Monoclinic Sn2TiS4TeSe from first principles

Sn2TiS4TeSe was modelled from Sn2PtS4Se2 (C2/m; itself made from SnS2 by substitution) by replacing Pt by Ti, then replacing 50% of the Se by Te in an ordered pattern.

How was it computed?
Structure relaxed by r2SCAN+D3(BJ) in our DFT code. Also run on that structure: LDA (GPAW). Relaxed separately: rVV10 (our DFT code).

Computing times, on virtual CPUs of a shared AMD EPYC server
Method | k-points | One run
r2SCAN+D3(BJ) (our DFT code) | 9×9×4 | 3.6 min on 1 CPU
rVV10 (our DFT code) | 9×9×4 | 2.2 min on 1 CPU
LDA (GPAW) | 9×9×4 | not given
r2SCAN+rVV10 (VASP) | 9×9×4 | not given
rMS-RPBEl (VASP) | 9×9×4 | not given
HSE06+D3(BJ) (VASP) | 5×5×2 | not given
One run is the wall time to compute the 9-atom cell from scratch, at fixed geometry with those k-points, plus any analysis of its bands, orbitals and charges, which differs between methods.

The formation energy's elemental references include the S8 molecule. The density of states is a broadened average over interpolated bands, and can be 20% or more from the value at the Fermi level itself.

Where are the atoms?
data_Sn2TiS4TeSe
_symmetry_space_group_name_H-M 'Cm'
_symmetry_Int_Tables_number 8
_cell_length_a 14.23
_cell_length_b 3.613
_cell_length_c 8.967
_cell_angle_alpha 90
_cell_angle_beta 106.84
_cell_angle_gamma 90
loop_
_atom_site_label
_atom_site_fract_x
_atom_site_fract_y
_atom_site_fract_z
S1 0.3028 0 0.3751
S2 0.0371 0 0.2776
S3 0.9598 0 0.7103
S4 0.6902 0 0.6263
Te1 0.3615 0 0.0015
Se1 0.6403 0 0.0131
Sn1 0.6693 0 0.3332
Sn2 0.3242 0 0.6723
Ti1 0.0148 0 0.9906

What does the calculation predict?
Property | r2SCAN+D3(BJ) | rVV10 | LDA
Formation energy (eV/atom) | −0.731 | −0.612 | n/a
Volume per atom (Å³) | 24.51 | 25.23 | n/a
Bulk modulus (GPa) | 31 | 31 | n/a
Density of states within 0.4 eV of E_F (states/eV per atom) | 0.18 | 0.24 | 0.22

It has no band gap in r2SCAN+D3(BJ).

What is known of its stability?
At 0 K, rVV10 finds no imaginary vibration at the zone centre. Its r2SCAN+D3(BJ) energy of mixing from Sn2TiS4Se2 and Sn2TiS4Te2 in the C2/m structure is −6 meV/atom.